Relaxed structures: Ti2CN

In Ti2CN, every Ti atom was replaced by V, Zr or Hf. Each began in the structure of Ti2CN, and the atoms and the lattice relaxed within its symmetry.

V2CN (P4/mmm), held on the lattice of Ti2CN, spin-polarized, relaxed in PBE (VASP):
{"group": "P4/mmm", "cell": {"a": 3.032, "c": 4.29}, "sites": [["C", "1b", 0, 0, 0.5], ["N", "1c", 0.5, 0.5, 0], ["V", "1a", 0, 0, 0], ["V", "1d", 0.5, 0.5, 0.5]]}
